Relaxed structures: KBe2BO3F2

The crystal structure of KBe2BO3F2 was changed from R-3c to C2 or R32. The composition was held, and the atoms and the lattice relaxed within each structure's symmetry.

KBe2BO3F2 (R32), started as C2, relaxed in r2SCAN (VASP):
{"group": "R32", "cell": {"a": 4.431, "c": 18.428}, "sites": [["B", "3b", 0, 0, 0.5], ["Be", "6c", 0, 0, 0.1978], ["F", "6c", 0, 0, 0.2804], ["K", "3a", 0, 0, 0], ["O", "9e", 0, 0.3095, 0.5]]}
